Relaxed structures: Hf2NiAl3

In Hf2NiAl3, every Al atom was replaced by Ga or Sn. Each began in the structure of Hf2NiAl3, and the atoms and the lattice relaxed within its symmetry.

Hf2NiAl3 (R-3m), relaxed in rMS-RPBEl (VASP):
{"group": "R-3m", "cell": {"a": 5.238, "c": 12.297}, "sites": [["Al", "9d", 0, 0.5, 0.5], ["Hf", "6c", 0, 0, 0.3736], ["Ni", "3a", 0, 0, 0]]}

Hf2NiAl3 (R-3m), relaxed in LAK (VASP):
{"group": "R-3m", "cell": {"a": 5.242, "c": 12.438}, "sites": [["Al", "9d", 0, 0.5, 0.5], ["Hf", "6c", 0, 0, 0.3736], ["Ni", "3a", 0, 0, 0]]}

Hf2NiGa3 (R-3m), relaxed in PBEsol (our DFT code):
{"group": "R-3m", "cell": {"a": 5.15, "c": 12.124}, "sites": [["Ga", "9d", 0, 0.5, 0.5], ["Hf", "6c", 0, 0, 0.3732], ["Ni", "3a", 0, 0, 0]]}

Hf2NiGa3 (R-3m), relaxed in rMS-RPBEl (VASP):
{"group": "R-3m", "cell": {"a": 5.182, "c": 12.202}, "sites": [["Ga", "9d", 0, 0.5, 0.5], ["Hf", "6c", 0, 0, 0.3733], ["Ni", "3a", 0, 0, 0]]}

Hf2NiGa3 (R-3m), relaxed in LAK (VASP):
{"group": "R-3m", "cell": {"a": 5.235, "c": 12.359}, "sites": [["Ga", "9d", 0, 0.5, 0.5], ["Hf", "6c", 0, 0, 0.3732], ["Ni", "3a", 0, 0, 0]]}

Hf2NiGa3 (R-3m), relaxed in HSE06 (our DFT code):
{"group": "R-3m", "cell": {"a": 5.202, "c": 12.218}, "sites": [["Ga", "9d", 0, 0.5, 0.5], ["Hf", "6c", 0, 0, 0.3731], ["Ni", "3a", 0, 0, 0]]}

Hf2NiSn3 (R-3m), unstable to distortion according to a learned potential, relaxed in PBEsol (our DFT code):
{"group": "R-3m", "cell": {"a": 5.785, "c": 12.108}, "sites": [["Hf", "6c", 0, 0, 0.3761], ["Ni", "3a", 0, 0, 0], ["Sn", "9d", 0, 0.5, 0.5]]}

Hf2NiSn3 (R-3m), unstable to distortion according to a learned potential, relaxed in LDA (VASP):
{"group": "R-3m", "cell": {"a": 5.75, "c": 12.002}, "sites": [["Hf", "6c", 0, 0, 0.3763], ["Ni", "3a", 0, 0, 0], ["Sn", "9d", 0, 0.5, 0.5]]}

Hf2NiSn3 (R-3m), unstable to distortion according to a learned potential, relaxed in rMS-RPBEl (VASP):
{"group": "R-3m", "cell": {"a": 5.816, "c": 12.159}, "sites": [["Hf", "6c", 0, 0, 0.3766], ["Ni", "3a", 0, 0, 0], ["Sn", "9d", 0, 0.5, 0.5]]}

Hf2NiSn3 (R-3m), unstable to distortion according to a learned potential, relaxed in LAK (VASP):
{"group": "R-3m", "cell": {"a": 5.87, "c": 12.374}, "sites": [["Hf", "6c", 0, 0, 0.3765], ["Ni", "3a", 0, 0, 0], ["Sn", "9d", 0, 0.5, 0.5]]}

Hf2NiSn3 (R-3m), unstable to distortion according to a learned potential, relaxed in HSE06 (our DFT code):
{"group": "R-3m", "cell": {"a": 5.812, "c": 12.191}, "sites": [["Hf", "6c", 0, 0, 0.3759], ["Ni", "3a", 0, 0, 0], ["Sn", "9d", 0, 0.5, 0.5]]}

Hf2NiSn3 (R-3m), held on the lattice of Hf2NiAl3, relaxed in r2SCAN (our DFT code):
{"group": "R-3m", "cell": {"a": 5.215, "c": 12.299}, "sites": [["Hf", "6c", 0, 0, 0.3758], ["Ni", "3a", 0, 0, 0], ["Sn", "9d", 0, 0.5, 0.5]]}

Hf2NiSn3 (R-3m), held on the lattice of Hf2NiAl3, relaxed in PBEsol (our DFT code):
{"group": "R-3m", "cell": {"a": 5.2, "c": 12.219}, "sites": [["Hf", "6c", 0, 0, 0.3759], ["Ni", "3a", 0, 0, 0], ["Sn", "9d", 0, 0.5, 0.5]]}

Hf2NiSn3 (R-3m), held on the lattice of Hf2NiAl3, relaxed in rMS-RPBEl (VASP):
{"group": "R-3m", "cell": {"a": 5.238, "c": 12.298}, "sites": [["Hf", "6c", 0, 0, 0.376], ["Ni", "3a", 0, 0, 0], ["Sn", "9d", 0, 0.5, 0.5]]}

Hf2NiSn3 (R-3m), held on the lattice of Hf2NiAl3, relaxed in LAK (VASP):
{"group": "R-3m", "cell": {"a": 5.242, "c": 12.439}, "sites": [["Hf", "6c", 0, 0, 0.3759], ["Ni", "3a", 0, 0, 0], ["Sn", "9d", 0, 0.5, 0.5]]}

Hf2NiSn3 (R-3m), held on the lattice of Hf2NiAl3, relaxed in HSE06 (our DFT code):
{"group": "R-3m", "cell": {"a": 5.232, "c": 12.305}, "sites": [["Hf", "6c", 0, 0, 0.3759], ["Ni", "3a", 0, 0, 0], ["Sn", "9d", 0, 0.5, 0.5]]}
